Relaxed structures: AuAg2Sn

Biaxial strain was applied to AuAg2Sn in the (010) plane. Positive strain is tensile. Indices refer to the conventional cell of the ordered crystal (Pmm2). On the hexagonal axes of the simpler crystal in which Ag and Au aren't told apart, (010) is of the type {0001}. The atoms and the rest of the lattice relaxed, so that the only stress is the imposed one.

AuAg2Sn (Pmm2), -1.6% biaxial strain in the (010) plane, relaxed in PBEsol (VASP):
{"group": "Pmm2", "cell": {"a": 2.967, "b": 9.518, "c": 5.25}, "sites": [["Ag", "1b", 0, 0.5, 0.9968], ["Ag", "1d", 0.5, 0.5, 0.4953], ["Ag", "2g", 0, 0.2642, 0.6691], ["Au", "2h", 0.5, 0.2619, 0.17], ["Sn", "1a", 0, 0, 0.9996], ["Sn", "1c", 0.5, 0, 0.4966]]}

AuAg2Sn (Pmm2), -0.8% biaxial strain in the (010) plane, relaxed in PBEsol (VASP):
{"group": "Pmm2", "cell": {"a": 2.991, "b": 9.438, "c": 5.292}, "sites": [["Ag", "1b", 0, 0.5, 0.9981], ["Ag", "1d", 0.5, 0.5, 0.4948], ["Ag", "2g", 0, 0.2641, 0.6691], ["Au", "2h", 0.5, 0.2612, 0.1699], ["Sn", "1a", 0, 0, 0.9994], ["Sn", "1c", 0.5, 0, 0.4965]]}

AuAg2Sn (Pmm2), +0.8% biaxial strain in the (010) plane, relaxed in PBEsol (VASP):
{"group": "Pmm2", "cell": {"a": 3.039, "b": 9.279, "c": 5.378}, "sites": [["Ag", "1b", 0, 0.5, 0.0018], ["Ag", "1d", 0.5, 0.5, 0.4933], ["Ag", "2g", 0, 0.2642, 0.669], ["Au", "2h", 0.5, 0.2595, 0.1693], ["Sn", "1a", 0, 0, 0.9986], ["Sn", "1c", 0.5, 0, 0.4962]]}

AuAg2Sn (Pmm2), +1.6% biaxial strain in the (010) plane, relaxed in PBEsol (VASP):
{"group": "Pmm2", "cell": {"a": 3.063, "b": 9.197, "c": 5.421}, "sites": [["Ag", "1b", 0, 0.5, 0.0034], ["Ag", "1d", 0.5, 0.5, 0.4922], ["Ag", "2g", 0, 0.2643, 0.6693], ["Au", "2h", 0.5, 0.2585, 0.1692], ["Sn", "1a", 0, 0, 0.998], ["Sn", "1c", 0.5, 0, 0.4961]]}

AuAg2Sn (Pmm2), +1.6% biaxial strain in the (010) plane, other dimensions held, relaxed in PBEsol (VASP):
{"group": "Pmm2", "cell": {"a": 3.063, "b": 9.357, "c": 5.421}, "sites": [["Ag", "1b", 0, 0.5, 0.0035], ["Ag", "1d", 0.5, 0.5, 0.4918], ["Ag", "2g", 0, 0.2655, 0.6693], ["Au", "2h", 0.5, 0.2598, 0.1694], ["Sn", "1a", 0, 0, 0.9985], ["Sn", "1c", 0.5, 0, 0.4955]]}
